Relaxed structures: TiO2

The amount of N in TiO2 was varied, by putting it in place of one O atom in cells of 27 and 9 atoms. In each cell the atoms and the lattice relaxed.

TiO2 (P6222), relaxed in PBEsol (our DFT code):
{"group": "P6_222", "cell": {"a": 5.706, "c": 6.267}, "sites": [["O", "6j", 0.2127, 0.4254, 0.5], ["Ti", "3c", 0, 0.5, "2/3"]]}

TiO2 (P6222), relaxed in PBEsol+U (VASP):
{"group": "P6_222", "cell": {"a": 5.797, "c": 6.37}, "sites": [["O", "6j", 0.2128, 0.4256, 0.5], ["Ti", "3c", 0, 0.5, "2/3"]]}

TiO2 (P6222), relaxed in vdW-DF-C09 (SIESTA):
{"group": "P6_222", "cell": {"a": 5.691, "c": 6.277}, "sites": [["O", "6j", 0.2098, 0.4197, 0.5], ["Ti", "3c", 0, 0.5, "2/3"]]}

N substituting for O in TiO2 (P6222), 16.7% N, spin-polarized, relaxed in PBEsol (our DFT code):
9
Lattice="5.7054 0 -0.0564 -2.8527 4.9857 0.0282 -0.0623 0 6.362" pbc="T T T"
Ti 2.853 0.048 -0.028
O 1.75 1.096 0.946
O 0.958 3.968 1.099
Ti 1.329 2.47 2.05
O -0.031 2.078 3.181
N 2.822 2.75 3.153
Ti -1.392 2.47 4.312
O -1.02 3.968 5.263
O 3.893 1.096 5.36

N substituting for O in TiO2 (P6222), 16.7% N, spin-polarized, relaxed in PBEsol+U (VASP):
9
Lattice="5.7926 0 -0.0601 -2.8963 5.0633 0.03 -0.0663 0 6.4696" pbc="T T T"
Ti 2.896 0.05 -0.03
O 1.773 1.116 0.956
O 0.969 4.029 1.12
Ti 1.348 2.507 2.084
O -0.033 2.11 3.235
N 2.863 2.79 3.205
Ti -1.415 2.507 4.386
O -1.036 4.029 5.35
O 3.953 1.116 5.454

N substituting for O in TiO2 (P6222), 16.7% N, spin-polarized, relaxed in r2SCAN (our DFT code):
9
Lattice="5.7446 0 -0.0397 -2.8723 4.9272 0.0198 -0.0435 0 6.4264" pbc="T T T"
Ti 2.872 0.043 -0.02
O 1.751 1.098 0.938
O 0.941 3.918 1.122
Ti 1.336 2.43 2.085
O -0.022 2.025 3.213
N 2.851 2.751 3.193
Ti -1.379 2.43 4.341
O -0.984 3.918 5.304
O 3.95 1.098 5.448
